Relaxed structures: Mg2AlBiO6

In Mg2AlBiO6, one Al atom in 4 was replaced by Ti, In or Sn. All runs used one cell of 40 atoms, in which the atoms and the lattice relaxed.

Mg2AlBiO6 (R3), relaxed in BEEF-vdW (VASP):
{"group": "R3", "cell": {"a": 5.233, "c": 13.986}, "sites": [["Al", "3a", 0, 0, 0.499], ["Bi", "3a", 0, 0, 0.0004], ["Mg", "3a", 0, 0, 0.2866], ["Mg", "3a", 0, 0, 0.7916], ["O", "9b", 0.0002, 0.2864, 0.4011], ["O", "9b", 0.0313, 0.691, 0.5606]]}

Ti substituting for Al in Mg2AlBiO6 (R3), 1 in 4, relaxed in r2SCAN (our DFT code):
{"group": "R3", "cell": {"a": 10.379, "c": 13.899}, "sites": [["Al", "9b", 0.1669, 0.8327, 0.8349], ["Bi", "3a", 0, 0, 0.0009], ["Bi", "9b", 0.1674, 0.8301, 0.3308], ["Mg", "3a", 0, 0, 0.2083], ["Mg", "3a", 0, 0, 0.7169], ["Mg", "9b", 0.0023, 0.5019, 0.7108], ["Mg", "9b", 0.169, 0.3393, 0.541], ["O", "9b", 0.0109, 0.8613, 0.6021], ["O", "9b", 0.0131, 0.1694, 0.4394], ["O", "9b", 0.0161, 0.6716, 0.4403], ["O", "9b", 0.024, 0.3339, 0.9315], ["O", "9b", 0.0244, 0.8357, 0.9326], ["O", "9b", 0.1537, 0.4835, 0.4399], ["O", "9b", 0.1627, 0.0128, 0.1053], ["O", "9b", 0.167, 0.6907, 0.9326], ["Ti", "3a", 0, 0, 0.4995]]}

Ti substituting for Al in Mg2AlBiO6 (R3), 1 in 4, relaxed in PBEsol (our DFT code):
{"group": "R3", "cell": {"a": 10.404, "c": 13.9}, "sites": [["Al", "9b", 0.1669, 0.8327, 0.8347], ["Bi", "3a", 0, 0, 0.0004], ["Bi", "9b", 0.1672, 0.8299, 0.3304], ["Mg", "3a", 0, 0, 0.2084], ["Mg", "3a", 0, 0, 0.717], ["Mg", "9b", 0.0021, 0.5016, 0.7113], ["Mg", "9b", 0.1689, 0.3389, 0.5411], ["O", "9b", 0.011, 0.8622, 0.602], ["O", "9b", 0.0136, 0.1691, 0.4395], ["O", "9b", 0.0162, 0.6719, 0.4404], ["O", "9b", 0.0243, 0.3337, 0.9314], ["O", "9b", 0.0251, 0.8353, 0.9323], ["O", "9b", 0.1538, 0.4833, 0.44], ["O", "9b", 0.1625, 0.0126, 0.1056], ["O", "9b", 0.1673, 0.6914, 0.9326], ["Ti", "3a", 0, 0, 0.4993]]}

Ti substituting for Al in Mg2AlBiO6 (R3), 1 in 4, relaxed in BEEF-vdW (VASP):
{"group": "R3", "cell": {"a": 10.524, "c": 14.114}, "sites": [["Al", "9b", 0.167, 0.8328, 0.834], ["Bi", "3a", 0, 0, 0.0001], ["Bi", "9b", 0.1674, 0.8296, 0.3297], ["Mg", "3a", 0, 0, 0.208], ["Mg", "3a", 0, 0, 0.7169], ["Mg", "9b", 0.0023, 0.5019, 0.7111], ["Mg", "9b", 0.1691, 0.3392, 0.5406], ["O", "9b", 0.0007, 0.3578, 0.5981], ["O", "9b", 0.0116, 0.1682, 0.44], ["O", "9b", 0.0124, 0.8625, 0.6022], ["O", "9b", 0.0151, 0.6711, 0.441], ["O", "9b", 0.0242, 0.8341, 0.9326], ["O", "9b", 0.1544, 0.4845, 0.4408], ["O", "9b", 0.1632, 0.0121, 0.106], ["O", "9b", 0.1682, 0.6917, 0.9325], ["Ti", "3a", 0, 0, 0.4984]]}

In substituting for Al in Mg2AlBiO6 (R3), 1 in 4, relaxed in r2SCAN (our DFT code):
{"group": "R3", "cell": {"a": 10.412, "c": 13.928}, "sites": [["Al", "9b", 0.1661, 0.8326, 0.834], ["Bi", "3a", 0, 0, 0.0011], ["Bi", "9b", 0.1673, 0.336, 0.3334], ["In", "3a", 0, 0, 0.4966], ["Mg", "3a", 0, 0, 0.2087], ["Mg", "3a", 0, 0, 0.7163], ["Mg", "9b", 0.0052, 0.5034, 0.71], ["Mg", "9b", 0.1696, 0.3411, 0.5417], ["O", "9b", 0.0079, 0.8531, 0.6063], ["O", "9b", 0.0157, 0.1895, 0.4359], ["O", "9b", 0.0163, 0.6728, 0.4405], ["O", "9b", 0.0241, 0.3361, 0.9303], ["O", "9b", 0.0257, 0.8375, 0.9325], ["O", "9b", 0.155, 0.4866, 0.4391], ["O", "9b", 0.1627, 0.0155, 0.1046], ["O", "9b", 0.1649, 0.6875, 0.934]]}

In substituting for Al in Mg2AlBiO6 (R3), 1 in 4, relaxed in PBEsol (our DFT code):
{"group": "R3", "cell": {"a": 10.442, "c": 13.93}, "sites": [["Al", "9b", 0.1661, 0.8325, 0.8338], ["Bi", "3a", 0, 0, 0.0005], ["Bi", "9b", 0.1675, 0.3361, 0.3329], ["In", "3a", 0, 0, 0.4958], ["Mg", "3a", 0, 0, 0.2087], ["Mg", "3a", 0, 0, 0.7164], ["Mg", "9b", 0.0052, 0.5034, 0.7104], ["Mg", "9b", 0.1694, 0.3409, 0.5418], ["O", "9b", 0.0085, 0.8543, 0.6063], ["O", "9b", 0.0158, 0.19, 0.4364], ["O", "9b", 0.0163, 0.673, 0.4406], ["O", "9b", 0.0248, 0.3358, 0.9303], ["O", "9b", 0.0262, 0.8371, 0.9322], ["O", "9b", 0.1552, 0.4865, 0.4393], ["O", "9b", 0.1624, 0.0153, 0.1047], ["O", "9b", 0.1653, 0.6884, 0.9338]]}

In substituting for Al in Mg2AlBiO6 (R3), 1 in 4, relaxed in BEEF-vdW (VASP):
{"group": "R3", "cell": {"a": 10.564, "c": 14.144}, "sites": [["Al", "9b", 0.1662, 0.8327, 0.8328], ["Bi", "3a", 0, 0, 0.0002], ["Bi", "9b", 0.1671, 0.3358, 0.3324], ["In", "3a", 0, 0, 0.4957], ["Mg", "3a", 0, 0, 0.2084], ["Mg", "3a", 0, 0, 0.7166], ["Mg", "9b", 0.0053, 0.5035, 0.7102], ["Mg", "9b", 0.1698, 0.3412, 0.5412], ["O", "9b", 0.0094, 0.8543, 0.6064], ["O", "9b", 0.0151, 0.1902, 0.4363], ["O", "9b", 0.0151, 0.672, 0.4412], ["O", "9b", 0.0238, 0.3343, 0.9303], ["O", "9b", 0.0254, 0.8358, 0.9326], ["O", "9b", 0.1558, 0.4878, 0.4399], ["O", "9b", 0.1631, 0.0148, 0.1053], ["O", "9b", 0.1666, 0.6888, 0.9341]]}

Sn substituting for Al in Mg2AlBiO6 (R3), 1 in 4, relaxed in r2SCAN (our DFT code):
{"group": "R3", "cell": {"a": 10.426, "c": 13.955}, "sites": [["Al", "9b", 0.1666, 0.8317, 0.8345], ["Bi", "3a", 0, 0, 0.0012], ["Bi", "9b", 0.1676, 0.3359, 0.3312], ["Mg", "3a", 0, 0, 0.2079], ["Mg", "3a", 0, 0, 0.7207], ["Mg", "9b", 0.0049, 0.5039, 0.7098], ["Mg", "9b", 0.1699, 0.3435, 0.5408], ["O", "9b", 0.0124, 0.1797, 0.4379], ["O", "9b", 0.0128, 0.859, 0.6036], ["O", "9b", 0.0167, 0.6726, 0.4405], ["O", "9b", 0.0246, 0.8366, 0.9326], ["O", "9b", 0.0251, 0.3341, 0.9307], ["O", "9b", 0.1536, 0.4849, 0.4399], ["O", "9b", 0.1626, 0.0142, 0.1049], ["O", "9b", 0.1666, 0.6898, 0.9329], ["Sn", "3a", 0, 0, 0.5016]]}

Sn substituting for Al in Mg2AlBiO6 (R3), 1 in 4, relaxed in PBEsol (our DFT code):
{"group": "R3", "cell": {"a": 10.456, "c": 13.957}, "sites": [["Al", "9b", 0.1665, 0.8317, 0.8342], ["Bi", "3a", 0, 0, 0.0006], ["Bi", "9b", 0.1678, 0.3361, 0.3308], ["Mg", "3a", 0, 0, 0.208], ["Mg", "3a", 0, 0, 0.7208], ["Mg", "9b", 0.005, 0.504, 0.7102], ["Mg", "9b", 0.1698, 0.3433, 0.5409], ["O", "9b", 0.0126, 0.1805, 0.4382], ["O", "9b", 0.0134, 0.8599, 0.6039], ["O", "9b", 0.0168, 0.673, 0.4406], ["O", "9b", 0.0253, 0.8364, 0.9322], ["O", "9b", 0.0257, 0.3341, 0.9307], ["O", "9b", 0.1537, 0.4846, 0.4399], ["O", "9b", 0.1624, 0.0141, 0.105], ["O", "9b", 0.1667, 0.6904, 0.9328], ["Sn", "3a", 0, 0, 0.5011]]}

Sn substituting for Al in Mg2AlBiO6 (R3), 1 in 4, relaxed in BEEF-vdW (VASP):
{"group": "R3", "cell": {"a": 10.576, "c": 14.174}, "sites": [["Al", "9b", 0.1668, 0.8319, 0.8335], ["Bi", "3a", 0, 0, 0.0004], ["Bi", "9b", 0.1675, 0.3359, 0.3303], ["Mg", "3a", 0, 0, 0.2077], ["Mg", "3a", 0, 0, 0.7209], ["Mg", "9b", 0.0051, 0.5043, 0.71], ["Mg", "9b", 0.1701, 0.3435, 0.5403], ["O", "9b", 0.0007, 0.3589, 0.5973], ["O", "9b", 0.0115, 0.1803, 0.4383], ["O", "9b", 0.0141, 0.8599, 0.6036], ["O", "9b", 0.0156, 0.6718, 0.4412], ["O", "9b", 0.0242, 0.8351, 0.9328], ["O", "9b", 0.1543, 0.4862, 0.4406], ["O", "9b", 0.1629, 0.0133, 0.1058], ["O", "9b", 0.1679, 0.6908, 0.9329], ["Sn", "3a", 0, 0, 0.5009]]}
